Relaxed structures: SiSb2Te4

In SiSb2Te4, every Te atom was replaced by S or Se. Each began in the structure of SiSb2Te4, and the atoms and the lattice relaxed within its symmetry.

SiSb2Te4 (R-3m), relaxed in r2SCAN+rVV10 (VASP):
{"group": "R-3m", "cell": {"a": 4.226, "c": 41.246}, "sites": [["Sb", "6c", 0, 0, 0.4215], ["Si", "3a", 0, 0, 0], ["Te", "6c", 0, 0, 0.1302], ["Te", "6c", 0, 0, 0.2946]]}

SiSb2Te4 (R-3m), relaxed in rev-vdW-DF2 (VASP):
{"group": "R-3m", "cell": {"a": 4.25, "c": 40.683}, "sites": [["Sb", "6c", 0, 0, 0.423], ["Si", "3a", 0, 0, 0], ["Te", "6c", 0, 0, 0.1327], ["Te", "6c", 0, 0, 0.294]]}

SiSb2S4 (R-3m), unstable to distortion according to a learned potential, relaxed in rev-vdW-DF2 (VASP):
{"group": "R-3m", "cell": {"a": 3.841, "c": 36.828}, "sites": [["S", "6c", 0, 0, 0.1301], ["S", "6c", 0, 0, 0.2945], ["Sb", "6c", 0, 0, 0.4232], ["Si", "3a", 0, 0, 0]]}

SiSb2Se4 (R-3m), relaxed in rev-vdW-DF2 (VASP):
{"group": "R-3m", "cell": {"a": 3.997, "c": 38.168}, "sites": [["Sb", "6c", 0, 0, 0.4238], ["Se", "6c", 0, 0, 0.1323], ["Se", "6c", 0, 0, 0.2939], ["Si", "3a", 0, 0, 0]]}

SiSb2Se4 (R-3m), held on the lattice of SiSb2Te4, relaxed in r2SCAN+rVV10 (VASP):
{"group": "R-3m", "cell": {"a": 4.221, "c": 41.472}, "sites": [["Sb", "6c", 0, 0, 0.4134], ["Se", "6c", 0, 0, 0.1152], ["Se", "6c", 0, 0, 0.2981], ["Si", "3a", 0, 0, 0]]}

SiSb2Se4 (R-3m), held on the lattice of SiSb2Te4, relaxed in rev-vdW-DF2 (VASP):
{"group": "R-3m", "cell": {"a": 4.246, "c": 40.844}, "sites": [["Sb", "6c", 0, 0, 0.4151], ["Se", "6c", 0, 0, 0.1181], ["Se", "6c", 0, 0, 0.2973], ["Si", "3a", 0, 0, 0]]}
